Relaxed structures: PtGe

Films of PtGe were cut with (001) or (100) faces. Each has the bulk's composition, and bare surfaces. The in-plane lattice was held at the bulk's, and all atoms relaxed.

The (001) surface of PtGe (Pnma), 9.3 Å film, relaxed in PBE (Quantum ESPRESSO):
12
Lattice="5.8289 0 0 0 3.7429 0 0 0 21.1952" pbc="T T F"
Ge 4.663 2.807 6.373
Pt 2.997 0.936 7.406
Pt 5.783 0.936 7.71
Ge 1.662 2.807 8.309
Ge 4.128 0.936 9.642
Pt 0.072 2.807 10.241
Pt 2.986 2.807 10.954
Ge 1.213 0.936 11.554
Ge 4.576 2.807 12.886
Pt 2.869 0.936 13.485
Pt 0.082 0.936 13.789
Ge 1.749 2.807 14.822
